Relaxed structures: Mo2S3Te

In Mo2S3Te, every Mo atom was replaced by Sn or Re. Each began in the structure of Mo2S3Te, and the atoms and the lattice relaxed within its symmetry.

Mo2S3Te (P3m1), relaxed in PBE+D3(BJ) (GPAW):
{"group": "P3m1", "cell": {"a": 3.229, "c": 12.444}, "sites": [["Mo", "1a", 0, 0, 0.2561], ["Mo", "1c", "2/3", "1/3", 0.7319], ["S", "1a", 0, 0, 0.6108], ["S", "1c", "2/3", "1/3", 0.1325], ["S", "1c", "2/3", "1/3", 0.3801], ["Te", "1a", 0, 0, 0.8885]]}

Sn2S3Te (P3m1), unstable to distortion according to a learned potential, relaxed in PBE+D3(BJ) (GPAW):
{"group": "P3m1", "cell": {"a": 3.564, "c": 12.838}, "sites": [["S", "1a", 0, 0, 0.5969], ["S", "1c", "2/3", "1/3", 0.1252], ["S", "1c", "2/3", "1/3", 0.3812], ["Sn", "1a", 0, 0, 0.2563], ["Sn", "1c", "2/3", "1/3", 0.7174], ["Te", "1a", 0, 0, 0.9229]]}

Re2S3Te (P3m1), spin-polarized, unstable to distortion according to a learned potential, relaxed in PBE+D3(BJ) (GPAW):
{"group": "P3m1", "cell": {"a": 3.219, "c": 12.377}, "sites": [["Re", "1a", 0, 0, 0.2571], ["Re", "1c", "2/3", "1/3", 0.7265], ["S", "1a", 0, 0, 0.6099], ["S", "1c", "2/3", "1/3", 0.1346], ["S", "1c", "2/3", "1/3", 0.3777], ["Te", "1a", 0, 0, 0.8941]]}

Sn2S3Te (P3m1), held on the lattice of Mo2S3Te, relaxed in PBE+D3(BJ) (GPAW):
{"group": "P3m1", "cell": {"a": 3.229, "c": 12.445}, "sites": [["S", "1a", 0, 0, 0.5839], ["S", "1c", "2/3", "1/3", 0.1134], ["S", "1c", "2/3", "1/3", 0.3922], ["Sn", "1a", 0, 0, 0.2587], ["Sn", "1c", "2/3", "1/3", 0.7173], ["Te", "1a", 0, 0, 0.9345]]}
